Computed properties of RbAuI2Br (P-1)

This crystal was modelled from RbAuI3 (C2/m) by replacing 33.3% of the I by Br in an ordered pattern.

The geometry is from PBEsol (our DFT code, 420 eV cutoff) under symmetry constraints. Single-point runs followed with the hybrid HSEsol (VASP) and MS2 (VASP).

Computing times, on virtual CPUs of a shared Intel Xeon (Granite Rapids) server
Method | k-points | One run
PBEsol (our DFT code) | 4×4×4 | 3 min on 1 CPU
MS2 (VASP) | 4×4×4 | not given
HSEsol (VASP) | 2×2×2 | not given
One run is the wall time to compute the 10-atom cell from scratch, at fixed geometry with those k-points, plus any analysis of its bands, orbitals and charges, which differs between methods.

Spin-orbit coupling is left out of the properties listed below, though the crystal holds I. The formation energy's elemental references include the Br2 molecule and the I2 molecule. In MS2, the valence edge lies off the points of symmetry and was only roughly located, which at times puts the hole mass 10% or more off.

{"space_group": "P-1 (No. 2)", "abc_angstrom": [7.597, 7.613, 8.281], "angles": [67.17, 65.9, 60.44], "sites": [["Rb", "2i", 0.267, 0.2889, 0.2036], ["I", "2i", 0.2753, 0.2794, 0.6501], ["I", "2i", 0.2659, 0.7913, 0.2129], ["Br", "2i", 0.8024, 0.274, 0.1717], ["Au", "1a", 0, 0, 0], ["Au", "1h", 0.5, 0.5, 0.5]]}

At 0 K, PBEsol finds no imaginary vibration at the zone centre. Its PBEsol energy of mixing from RbAuI3 and RbAuBr3 in the C2/m structure is +4 meV/atom.

Property | Method and value
Band gap (eV) | PBEsol gives 0.27, HSEsol gives 0.59, MS2 gives 0.30
Formation energy (eV/atom) | PBEsol gives −0.889
Volume per atom (Å³) | PBEsol gives 36.97
Bulk modulus (GPa) | PBEsol gives 13
Harmonic-mean electron mass (m_e) | MS2 gives 0.119
Harmonic-mean hole mass (m_e) | MS2 gives 0.16
Shear modulus (GPa) | PBEsol gives 4
Debye temperature from elasticity (K) | PBEsol gives 90

In GPAW, PBEsol gives a band gap of 0.17 eV.